Computed properties of Ti2FeNiSn2 (P-4m2)

This crystal was built from TiFeSb (F-43m) by replacing Sb by Sn, then making a 1 + 1 superlattice of Fe and Ni (001) planes.

How was it computed?
We optimised the atoms and lattice with plane-wave PBE in GPAW, keeping the symmetry. We then ran r2SCAN (VASP) and LDA (VASP) on the result. For comparison we relaxed it with the machine-learned potential PET-OMat-S.

Computing times, on virtual CPUs of a shared server
Method | k-points | One run
PBE (GPAW) | 8×8×6 | 2.3 min on 8 CPUs
LDA (VASP) | 8×8×6 | not given
r2SCAN (VASP) | 8×8×6 | not given
PET-OMat-S | n/a | under 1 s on 1 CPU
One run is the wall time to compute the 6-atom cell from scratch, at fixed geometry with those k-points, plus any analysis of its bands, orbitals and charges, which differs between methods.

The density of states is a broadened average over interpolated bands, and can be 20% or more from the value at the Fermi level itself. Bulk Ti2FeNiSn2 (1 + 1 superlattice) was computed with parallel spins. At its relaxed geometry under PBE, one antiparallel start ends within 15 meV per magnetic atom, so the true order is left open.

What does the calculation predict?
Property | Method and value
Formation energy (eV/atom) | PBE gives −0.320, PET-OMat-S gives −0.322
Spin moment per atom (μB) | PBE gives 0.27, r2SCAN gives 0.26, LDA gives 0.26
Volume per atom (Å³) | PBE gives 17.91, PET-OMat-S gives 17.80
Bulk modulus (GPa) | PET-OMat-S gives 113
Density of states within 0.4 eV of E_F (states/eV per atom) | PBE gives 0.82, r2SCAN gives 0.48, LDA gives 1.00

It has no band gap in PBE, and the states at the Fermi level are mainly Ti d and Fe d.

What is known of its stability?
At 0 K, PET-OMat-S finds no imaginary vibration in a supercell of 48 atoms.

Where are the atoms?
The crystal is tetragonal (P-4m2). Its primitive cell in POSCAR format:
Ti2FeNiSn2
1.0
0 -4.2372 0
-4.2372 0 0
0 0 -5.9858
Ti Ni Fe Sn
2 1 1 2
Direct
0 0 0.9982
0.5 0.5 0.5018
0.5 0 0.75
0 0.5 0.25
0.5 0.5 0.0037
0 0 0.4963